Relaxed structures: NbP

Biaxial strain was applied to NbP in the (001) plane. Positive strain is tensile. The atoms and the rest of the lattice relaxed, so that the only stress is the imposed one.

NbP (I41md), -0.8% biaxial strain in the (001) plane, relaxed in PBEsol (VASP):
{"group": "I4_1md", "cell": {"a": 3.292, "c": 11.378}, "sites": [["Nb", "4a", 0, 0, 0.4998], ["P", "4a", 0, 0, 0.0829]]}

NbP (I41md), +0.8% biaxial strain in the (001) plane, relaxed in PBEsol (VASP):
{"group": "I4_1md", "cell": {"a": 3.345, "c": 11.209}, "sites": [["Nb", "4a", 0, 0, 0.5006], ["P", "4a", 0, 0, 0.0821]]}

NbP (I41md), +1.6% biaxial strain in the (001) plane, relaxed in PBEsol (VASP):
{"group": "I4_1md", "cell": {"a": 3.372, "c": 11.126}, "sites": [["Nb", "4a", 0, 0, 0.5009], ["P", "4a", 0, 0, 0.0817]]}

NbP (I41md), +1.6% biaxial strain in the (001) plane, other dimensions held, relaxed in PBEsol (VASP):
{"group": "I4_1md", "cell": {"a": 3.372, "c": 11.283}, "sites": [["Nb", "4a", 0, 0, 0.5005], ["P", "4a", 0, 0, 0.0821]]}
